Zr2Nb4FeAs2 (Amm2)

Zr2Nb4FeAs2 was derived from Zr6FeAs2 (P-62m) by replacing 66.7% of the Zr by Hf in an ordered pattern, then replacing Hf by Nb.

We optimised the atoms and lattice with plane-wave r2SCAN in our DFT code, keeping the symmetry. We then ran the hybrid HSE06 (our DFT code) on the result. For comparison we relaxed it with PBEsol (our DFT code) and the machine-learned potential SevenNet-0.

Computing times, on virtual CPUs of a shared AMD EPYC server
Method | k-points | One run
r2SCAN (our DFT code) | 5×5×9 | 94 s on 1 CPU
r2SCAN (GPAW) | 5×5×9 | not given
PBEsol (our DFT code) | 5×5×9 | 61 s on 1 CPU
MS0 (VASP) | 5×5×9 | not given
r2SCAN (our DFT code, second run) | 5×5×9 | 45 s on 1 CPU
HSE06 (our DFT code) | 5×5×9 | 90 s on 6 CPUs
SevenNet-0 | n/a | under 1 s on 1 CPU
PBEsol+DMFT (w2dynamics) | 10×6×6 | not given
One run is the wall time to compute the 9-atom cell from scratch, at fixed geometry with those k-points, plus any analysis of its bands, orbitals and charges, which differs between methods. DMFT's k-points and times are for primitive cells, which can have fewer atoms, and one run covers its bands and all the iterations of its loop.

The properties listed below are for a state with no moment on Fe. HSE06 tends to make a metal's bands too wide and its moments too large, so a GGA is often nearer to measurement. The density of states is a broadened average over interpolated bands, and can be 20% or more from the value at the Fermi level itself.

data_Zr2Nb4FeAs2
_symmetry_space_group_name_H-M 'Amm2'
_symmetry_Int_Tables_number 38
_cell_length_a 3.467
_cell_length_b 12.537
_cell_length_c 7.21
_cell_angle_alpha 90
_cell_angle_beta 90
_cell_angle_gamma 90
loop_
_atom_site_label
_atom_site_fract_x
_atom_site_fract_y
_atom_site_fract_z
Fe1 0 0 0.9857
As1 0.5 0.3333 0.003
Nb1 0 0 0.4281
Nb2 0 0.2936 0.2904
Nb3 0.5 0 0.7486
Zr1 0.5 0.1245 0.1254

Property | r2SCAN | HSE06 | PBEsol | SevenNet-0
Formation energy (eV/atom) | −0.430 | n/a | −0.469 | −0.424
Volume per atom (Å³) | 17.41 | n/a | 16.95 | 17.74
Bulk modulus (GPa) | n/a | n/a | n/a | 145
Density of states at E_F (states/eV per atom) | 0.44 | 0.34 | 0.50 | n/a

It has no band gap in r2SCAN. It has none in HSE06 either. Dynamical mean-field theory (PBEsol+DMFT in w2dynamics; U = 6.6 eV and J = 0.82 eV on Fe d; U = 3 eV and J = 0.48 eV on Nb d; a static U of 2 eV on As p) describes the paramagnet at 600 K. Such results depend on U and J, and some true Mott insulators stay metals. The paramagnet is a Fermi liquid. It has a mass enhancement of 1.1 and no large unscreened d moment.

At 0 K, SevenNet-0 finds it unstable, with imaginary vibration in a supercell of 18 atoms (down to 62i cm⁻¹).